Relaxed structures: Mg4In3

Films of Mg4In3 were cut with (001) or (110) faces. Each has the bulk's composition, and bare surfaces. Indices refer to the conventional cell of the ordered crystal (Immm). On the cubic axes of the simpler crystal in which Mg and In aren't told apart, (001) is of the type {110} and (110) is of the type {111}. The in-plane lattice was held at the bulk's, and all atoms relaxed.

Mg4In3 (Immm), relaxed in PBEsol (VASP):
{"group": "Immm", "cell": {"a": 3.272, "b": 4.333, "c": 22.154}, "sites": [["In", "2a", 0, 0, 0], ["In", "4i", 0, 0, 0.1459], ["Mg", "4i", 0, 0, 0.2871], ["Mg", "4i", 0, 0, 0.4287]]}

The (001) surface of Mg4In3 (Immm), 11.1 Å film, relaxed in r2SCAN (VASP):
7
Lattice="4.3574 0 0 0 3.2728 0 0 0 22.432" pbc="T T F"
Mg 0 0 6.547
In 2.179 1.636 7.955
Mg 0 0 9.655
In 2.179 1.636 11.216
Mg 0 0 12.777
In 2.179 1.636 14.477
Mg 0 0 15.885

The (001) surface of Mg4In3 (Immm), 11.1 Å film, relaxed in PBEsol (VASP):
7
Lattice="4.3331 0 0 0 3.2717 0 0 0 22.432" pbc="T T F"
Mg 0 0 6.526
In 2.167 1.636 7.967
Mg 0 0 9.653
In 2.167 1.636 11.216
Mg 0 0 12.779
In 2.167 1.636 14.465
Mg 0 0 15.906

The (110) surface of Mg4In3 (Immm), 7.8 Å film, relaxed in r2SCAN (VASP):
21
Lattice="11.4116 -0.0084 0 -1.2973 5.2929 0 0 0 18.2227" pbc="T T F"
In 7.776 1.16 6.42
In -0.467 1.906 6.438
In 2.683 2.717 6.42
Mg 4.725 0.419 6.457
Mg 5.731 3.471 6.457
Mg 8.758 4.188 6.493
Mg 0.412 4.948 6.493
Mg 6.545 0.068 9.111
Mg 9.571 0.81 9.111
Mg 1.254 1.577 9.111
Mg 4.279 2.318 9.111
In 7.317 3.063 9.111
In -0.942 3.844 9.111
In 2.21 4.616 9.111
Mg 9.115 2.731 11.73
Mg 0.769 3.491 11.73
In -0.12 0.488 11.784
In 3.048 1.226 11.803
Mg 6.1 1.967 11.765
Mg 3.796 4.208 11.765
In 6.844 4.962 11.803

The (110) surface of Mg4In3 (Immm), 7.8 Å film, relaxed in PBEsol (VASP):
21
Lattice="11.405 0.0003 0 -1.2926 5.2734 0 0 0 18.2227" pbc="T T F"
In 7.793 1.146 6.448
In 2.672 2.686 6.448
Mg 4.732 0.408 6.455
In -0.463 1.888 6.458
Mg 5.729 3.447 6.455
Mg 8.758 4.165 6.493
Mg 0.421 4.917 6.493
Mg 6.537 0.072 9.111
Mg 9.567 0.814 9.111
Mg 1.254 1.572 9.111
Mg 4.283 2.315 9.111
In 7.317 3.058 9.111
In -0.939 3.83 9.111
In 2.21 4.602 9.111
Mg 9.107 2.743 11.73
Mg 0.769 3.495 11.73
In -0.122 0.498 11.764
In 3.027 1.24 11.774
Mg 6.088 1.979 11.768
Mg 3.799 4.213 11.768
In 6.855 4.974 11.774
